Relaxed structures: MgCNi3

In MgCNi3, every Mg atom was replaced by Al or Cd. Each began in the structure of MgCNi3, and the atoms and the lattice relaxed within its symmetry.

AlCNi3 (Pm-3m), unstable to distortion according to a learned potential, relaxed in PBE (VASP):
{"group": "Pm-3m", "cell": {"a": 3.773}, "sites": [["Al", "1a", 0, 0, 0], ["C", "1b", 0.5, 0.5, 0.5], ["Ni", "3c", 0, 0.5, 0.5]]}

AlCNi3 (Pm-3m), held on the lattice of MgCNi3, spin-polarized, relaxed in PBE (VASP):
{"group": "Pm-3m", "cell": {"a": 3.82}, "sites": [["Al", "1a", 0, 0, 0], ["C", "1b", 0.5, 0.5, 0.5], ["Ni", "3c", 0, 0.5, 0.5]]}
